Relaxed structures: Ta2Nb2CN3

In Ta2Nb2CN3, every Nb atom was replaced by V, Ru or W. Each began in the structure of Ta2Nb2CN3, and the atoms and the lattice relaxed within its symmetry.

Ta2V2CN3 (P3m1), held on the lattice of Ta2Nb2CN3, relaxed in PBE (Quantum ESPRESSO):
{"group": "P3m1", "cell": {"a": 3.004, "c": 11.087}, "sites": [["C", "1a", 0, 0, 0.2437], ["N", "1a", 0, 0, 0.0023], ["N", "1a", 0, 0, 0.5061], ["N", "1a", 0, 0, 0.7458], ["Ta", "1b", "1/3", "2/3", 0.3705], ["Ta", "1b", "1/3", "2/3", 0.8767], ["V", "1c", "2/3", "1/3", 0.1308], ["V", "1c", "2/3", "1/3", 0.6242]]}
